Magnetic moments of FeGaAl2 (P42/mnm)

The starting structure is that of RhGa3 (P42/mnm), with Rh replaced by Fe, and the Ga on one of its sites replaced by Al.

VASP relaxed the atoms and the lattice in PBE, with PBE PAW potentials (Al, Fe_pv, Ga_d), a 520 eV cutoff, Gaussian smearing of 0.1 eV and 4×4×4 k-points along the computed cell's own vectors. The spins are collinear and spin–orbit coupling is left out, so no moment has an orbital part. An atom's moment is the part within a sphere round it, so the atoms' moments needn't add up to the cell's.

Computing times, on virtual CPUs of a shared Intel Xeon server
Method | k-points | Work | Runs | Total CPU time
PBE (VASP) | 4×4×4 | 1 cell of 16 atoms, relaxed | 4 | 38 min
A total includes any relaxation, mostly from another method's geometry, and further runs for band edges, spin states, other properties or references, whose cells and meshes can differ.

The PBE formation energy is against the pure elements, each relaxed by the same method, and has no fitted corrections. In a test on known compounds, such values lay typically 0.05 eV per atom from measured enthalpies, and over 0.18 in one case of ten. It doesn't show whether the crystal is stable against other compounds.

The crystal is tetragonal (P42/mnm). Its 16-atom cell in POSCAR format:
FeGaAl2
1.0
6.242 0 0
0 6.242 0
0 0 6.4729
Al Fe Ga
8 4 4
Direct
0.8437 0.1563 0.2355
0.1563 0.8437 0.2355
0.6563 0.6563 0.7355
0.3437 0.3437 0.7355
0.1563 0.8437 0.7645
0.8437 0.1563 0.7645
0.3437 0.3437 0.2645
0.6563 0.6563 0.2645
0.6559 0.3441 0.5
0.3441 0.6559 0.5
0.8441 0.8441 0
0.1559 0.1559 0
0.5 0 0.5
0 0.5 0
0 0.5 0.5
0.5 0 0

Spin moments in μB, in the same order of atoms:
PBE: 0.00 0.00 0.00 0.00 0.00 0.00 0.00 0.00 0.00 0.00 0.00 0.00 0.00 0.00 0.00 0.00

Net spin moment of the 16-atom cell: PBE gives 0.00 μB
Formation energy: PBE gives −0.313 eV/atom
Volume: PBE gives 15.76 Å³ per atom

In PBE the state given has no atom with a moment of 0.1 μB or more, and a gap at the computed k-points. Its spins started with sizes of 3 μB on Fe. The crystal was first relaxed from a start with parallel spins, and two other patterns of signs were then tried at that geometry. Both ended with much the same moments as the first. An order that wasn't tried may lie lower. The relaxation kept the symmetry of the atoms and their starting spins. Any distortions of under 0.02 Å were then averaged out.